Relaxed structures: AlGaAs2

In AlGaAs2, one Ga atom in 9 (site 3 of 3) was replaced by Ge or Hg. All runs used one cell of 36 atoms, in which the atoms and the lattice relaxed.

Ge substituting for Ga (site 3 of 3) in AlGaAs2 (Cm), 1 in 9, relaxed in PBEsol (GPAW):
36
Lattice="-2.5938 0 9.2165 -7.4661 -6.0522 -0.0064 7.4661 -6.0522 0.0064" pbc="T T T"
Al 4.006 -8.07 0.51
Al -3.471 -6.059 0.499
Al 3.995 -4.028 0.505
Al 0.538 -10.105 1.032
Al 0.538 -6.034 1.032
Al 0.535 -2.017 1.034
As 1.799 -8.07 1.642
As -5.654 -6.059 1.654
As 1.813 -4.028 1.661
As -1.654 -10.089 2.162
As -1.654 -6.05 2.162
As -1.66 -2.017 2.184
Al -1.84 -8.07 3.554
Al 5.627 -6.042 3.581
Al -1.839 -4.045 3.574
Ge 2.195 -8.07 4.114
Ga -5.315 -6.08 4.1
Ga 2.151 -4.007 4.107
As -4.007 -8.07 4.731
As -4.02 -4.087 4.745
As 3.446 -6 4.752
As -0.043 -8.07 5.243
As -7.505 -6.059 5.237
As -0.039 -4.028 5.243
Ga -0.209 -10.103 6.661
Ga -0.209 -6.036 6.661
Ga -0.224 -2.017 6.663
Ga -3.677 -8.07 7.171
Ga 3.796 -6.047 7.199
Ga -3.67 -4.04 7.193
As -2.397 -10.077 7.815
As -2.397 -6.062 7.815
As -2.409 -2.017 7.815
As -5.871 -8.07 8.313
As 1.596 -6.05 8.332
As -5.87 -4.037 8.326

Hg substituting for Ga (site 3 of 3) in AlGaAs2 (Cm), 1 in 9, spin-polarized, relaxed in PBEsol (GPAW):
36
Lattice="-2.6087 0 9.2565 -7.4903 -6.0237 -0.0012 7.4903 -6.0237 0.0012" pbc="T T T"
Al 4.034 -8.032 0.482
Al -3.468 -6.019 0.515
Al 4.022 -4.021 0.516
Al 0.546 -10.033 1.034
Al 0.546 -6.031 1.034
Al 0.542 -2.008 1.04
As 1.828 -8.032 1.53
As -5.664 -6.02 1.674
As 1.827 -4.02 1.675
As -1.643 -10.023 2.178
As -1.643 -6.04 2.178
As -1.655 -2.008 2.184
Al -1.883 -8.032 3.615
Al 5.673 -6.003 3.594
Al -1.817 -4.036 3.593
Hg 2.118 -8.032 4.109
Ga -5.325 -6.018 4.128
Ga 2.166 -4.021 4.13
As -4.067 -8.032 4.762
As 3.524 -5.947 4.771
As -3.966 -4.092 4.769
As -0.151 -8.032 5.327
As -7.513 -6.013 5.274
As -0.023 -4.027 5.276
Ga -0.257 -10.038 6.713
Ga -0.257 -6.025 6.713
Ga -0.224 -2.008 6.686
Ga -3.7 -8.032 7.202
Ga 3.791 -6.015 7.188
Ga -3.699 -4.025 7.187
As -2.421 -2.008 7.846
As -2.438 -10.051 7.871
As -2.438 -6.012 7.871
As 1.603 -6.018 8.341
As -5.888 -4.022 8.34
As -5.896 -8.032 8.36
